Relaxed structures: HfTiO4

Hydrostatic pressure was applied to HfTiO4. The atoms and the lattice relaxed at each pressure.

HfTiO4 (I-4m2), at 5 GPa, relaxed in PBE (VASP):
{"group": "I-4m2", "cell": {"a": 3.888, "c": 9.992}, "sites": [["Hf", "2c", 0, 0.5, 0.25], ["O", "4e", 0, 0, 0.1973], ["O", "4f", 0, 0.5, 0.0359], ["Ti", "2a", 0, 0, 0]]}

HfTiO4 (I-4m2), at 10 GPa, relaxed in PBE (VASP):
{"group": "I-4m2", "cell": {"a": 3.871, "c": 9.834}, "sites": [["Hf", "2c", 0, 0.5, 0.25], ["O", "4e", 0, 0, 0.1988], ["O", "4f", 0, 0.5, 0.0337], ["Ti", "2a", 0, 0, 0]]}

HfTiO4 (I-4m2), at 15 GPa, relaxed in PBE (VASP):
{"group": "I-4m2", "cell": {"a": 3.857, "c": 9.675}, "sites": [["Hf", "2c", 0, 0.5, 0.25], ["O", "4e", 0, 0, 0.2006], ["O", "4f", 0, 0.5, 0.0314], ["Ti", "2a", 0, 0, 0]]}
